Relaxed structures: Al2NP

Hydrostatic pressure was applied to Al2NP. The atoms and the lattice relaxed at each pressure.

Al2NP (Pmc21), relaxed in r2SCAN (VASP):
{"group": "Pmc2_1", "cell": {"a": 3.467, "b": 6.04, "c": 5.618}, "sites": [["Al", "2a", 0, 0.3723, 0.4601], ["Al", "2b", 0.5, 0.2098, 0.0384], ["N", "2a", 0, 0.3488, 0.1206], ["P", "2b", 0.5, 0.1724, 0.6209]]}

Al2NP (Pmc21), relaxed in WC (GPAW):
{"group": "Pmc2_1", "cell": {"a": 3.477, "b": 6.045, "c": 5.625}, "sites": [["Al", "2a", 0, 0.3728, 0.4596], ["Al", "2b", 0.5, 0.2101, 0.0394], ["N", "2a", 0, 0.3478, 0.12], ["P", "2b", 0.5, 0.1726, 0.621]]}

Al2NP (Pmc21), relaxed in r2SCAN+D3(BJ) (VASP):
{"group": "Pmc2_1", "cell": {"a": 3.453, "b": 6.017, "c": 5.596}, "sites": [["Al", "2a", 0, 0.3724, 0.4599], ["Al", "2b", 0.5, 0.2098, 0.0388], ["N", "2a", 0, 0.3485, 0.1203], ["P", "2b", 0.5, 0.1723, 0.621]]}

Al2NP (Pmc21), at 4 GPa, relaxed in r2SCAN (VASP):
{"group": "Pmc2_1", "cell": {"a": 3.434, "b": 5.983, "c": 5.565}, "sites": [["Al", "2a", 0, 0.3724, 0.4597], ["Al", "2b", 0.5, 0.2099, 0.0392], ["N", "2a", 0, 0.3482, 0.12], ["P", "2b", 0.5, 0.1721, 0.6212]]}

Al2NP (Pmc21), at 4 GPa, relaxed in PBEsol (VASP):
{"group": "Pmc2_1", "cell": {"a": 3.44, "b": 5.977, "c": 5.561}, "sites": [["Al", "2a", 0, 0.3736, 0.4587], ["Al", "2b", 0.5, 0.2103, 0.0409], ["N", "2a", 0, 0.3469, 0.1192], ["P", "2b", 0.5, 0.1727, 0.6212]]}

Al2NP (Pmc21), at 4 GPa, relaxed in r2SCAN+D3(BJ) (VASP):
{"group": "Pmc2_1", "cell": {"a": 3.422, "b": 5.962, "c": 5.545}, "sites": [["Al", "2a", 0, 0.3725, 0.4594], ["Al", "2b", 0.5, 0.2098, 0.0396], ["N", "2a", 0, 0.3479, 0.1197], ["P", "2b", 0.5, 0.1721, 0.6213]]}

Al2NP (Pmc21), at 8 GPa, relaxed in r2SCAN (VASP):
{"group": "Pmc2_1", "cell": {"a": 3.406, "b": 5.932, "c": 5.518}, "sites": [["Al", "2a", 0, 0.3726, 0.4593], ["Al", "2b", 0.5, 0.2098, 0.0399], ["N", "2a", 0, 0.3475, 0.1194], ["P", "2b", 0.5, 0.172, 0.6214]]}

Al2NP (Pmc21), at 8 GPa, relaxed in PBEsol (VASP):
{"group": "Pmc2_1", "cell": {"a": 3.412, "b": 5.922, "c": 5.513}, "sites": [["Al", "2a", 0, 0.374, 0.4581], ["Al", "2b", 0.5, 0.2099, 0.0418], ["N", "2a", 0, 0.3459, 0.1186], ["P", "2b", 0.5, 0.1729, 0.6216]]}

Al2NP (Pmc21), at 8 GPa, relaxed in r2SCAN+D3(BJ) (VASP):
{"group": "Pmc2_1", "cell": {"a": 3.394, "b": 5.911, "c": 5.498}, "sites": [["Al", "2a", 0, 0.3728, 0.4589], ["Al", "2b", 0.5, 0.2097, 0.0404], ["N", "2a", 0, 0.3473, 0.1191], ["P", "2b", 0.5, 0.172, 0.6216]]}

Al2NP (Pmc21), at 12 GPa, relaxed in r2SCAN (VASP):
{"group": "Pmc2_1", "cell": {"a": 3.38, "b": 5.887, "c": 5.474}, "sites": [["Al", "2a", 0, 0.3728, 0.4589], ["Al", "2b", 0.5, 0.2098, 0.0406], ["N", "2a", 0, 0.347, 0.1189], ["P", "2b", 0.5, 0.1717, 0.6216]]}

Al2NP (Pmc21), at 12 GPa, relaxed in PBEsol (VASP):
{"group": "Pmc2_1", "cell": {"a": 3.387, "b": 5.87, "c": 5.469}, "sites": [["Al", "2a", 0, 0.3746, 0.4575], ["Al", "2b", 0.5, 0.2094, 0.0427], ["N", "2a", 0, 0.3448, 0.118], ["P", "2b", 0.5, 0.1734, 0.6219]]}

Al2NP (Pmc21), at 12 GPa, relaxed in WC (GPAW):
{"group": "Pmc2_1", "cell": {"a": 3.389, "b": 5.879, "c": 5.479}, "sites": [["Al", "2a", 0, 0.3737, 0.458], ["Al", "2b", 0.5, 0.2094, 0.0418], ["N", "2a", 0, 0.3452, 0.1181], ["P", "2b", 0.5, 0.1727, 0.6221]]}

Al2NP (Pmc21), at 12 GPa, relaxed in r2SCAN+D3(BJ) (VASP):
{"group": "Pmc2_1", "cell": {"a": 3.369, "b": 5.866, "c": 5.455}, "sites": [["Al", "2a", 0, 0.3728, 0.4587], ["Al", "2b", 0.5, 0.2098, 0.0409], ["N", "2a", 0, 0.3468, 0.1187], ["P", "2b", 0.5, 0.1717, 0.6217]]}
